Rh6SnPb (Cm)

Rh6SnPb was derived from Rh3Sn (I4/mmm) by replacing 50% of the Sn by Pb in an ordered pattern, then rearranging the Pb and Sn atoms into a pattern of space group Cm.

We optimised the atoms and lattice with plane-wave r2SCAN in our DFT code, keeping the symmetry. We then ran the hybrid HSE06 (our DFT code) on the result. For comparison we relaxed it with the machine-learned potential PET-OMAD-S.

Computing times, on virtual CPUs of a shared AMD EPYC server
Method | k-points | One run
r2SCAN (our DFT code) | 5×5×4 | 5.2 min on 2 CPUs
r2SCAN (VASP) | 5×5×4 | not given
mBEEF (VASP) | 5×5×4 | not given
r2SCAN (our DFT code, second run) | 5×5×4 | 2.7 min on 2 CPUs
HSE06 (our DFT code) | 5×5×4 | 3.7 min on 16 CPUs
PET-OMAD-S | n/a | under 1 s on 1 CPU
One run is the wall time to compute the 24-atom cell from scratch, at fixed geometry with those k-points, plus any analysis of its bands, orbitals and charges, which differs between methods.

HSE06 tends to make a metal's bands too wide and its moments too large, so a GGA is often nearer to measurement. The density of states is a broadened average over interpolated bands, and can be 20% or more from the value at the Fermi level itself. The k-mesh alone can make changes of about 3% in the density of states, so its trend here is hardly resolved.

Monoclinic, Cm (No. 8), with a = 12.728 Å, b = 7.628 Å, c = 8.048 Å, β = 108.4°
Rh 2a (0.0025, 0, 0.002), 2a (0.3316, 0, 0.662), 2a (0.6654, 0, 0.337), 2a (0.3325, 0, 0.170), 2a (0.6651, 0, 0.828), 2a (0.0028, 0, 0.501), 4b (0.3312, 0.245, 0.915), 4b (0.1652, 0.245, 0.582), 4b (0.0016, 0.250, 0.254), 4b (0.3337, 0.245, 0.417), 4b (0.1671, 0.244, 0.084), 4b (0.0012, 0.250, 0.747)
Pb 2a (0.5011, 0, 0.000), 2a (0.8336, 0, 0.668), 2a (0.8324, 0, 0.165)
Sn 2a (0.1661, 0, 0.332), 2a (0.1662, 0, 0.834), 2a (0.5007, 0, 0.500)

At 0 K, PET-OMAD-S finds no imaginary vibration at the zone centre.

Method | Formation energy (eV/atom) | Volume per atom (Å³) | Bulk modulus (GPa) | Density of states within 0.4 eV of E_F (states/eV per atom)
r2SCAN | −0.116 | 15.45 | n/a | 1.06
HSE06 | n/a | n/a | n/a | 0.76
PET-OMAD-S | −0.119 | 15.15 | 229 | n/a

It has no band gap in r2SCAN, and the states at the Fermi level are mainly Rh d. It has none in HSE06 either.